Relaxed structures: MgZrF6

In MgZrF6, every Zr atom was replaced by Ti or Hf. Each began in the structure of MgZrF6, and the atoms and the lattice relaxed within its symmetry.

MgTiF6 (Fm-3m), held on the lattice of MgZrF6, relaxed in r2SCAN (our DFT code):
{"group": "Fm-3m", "cell": {"a": 7.98}, "sites": [["F", "24e", 0, 0, 0.262], ["Mg", "4a", 0, 0, 0], ["Ti", "4b", 0, 0, 0.5]]}

MgTiF6 (Fm-3m), held on the lattice of MgZrF6, relaxed in LDA (SIESTA):
{"group": "Fm-3m", "cell": {"a": 7.879}, "sites": [["F", "24e", 0, 0, 0.2613], ["Mg", "4a", 0, 0, 0], ["Ti", "4b", 0, 0, 0.5]]}
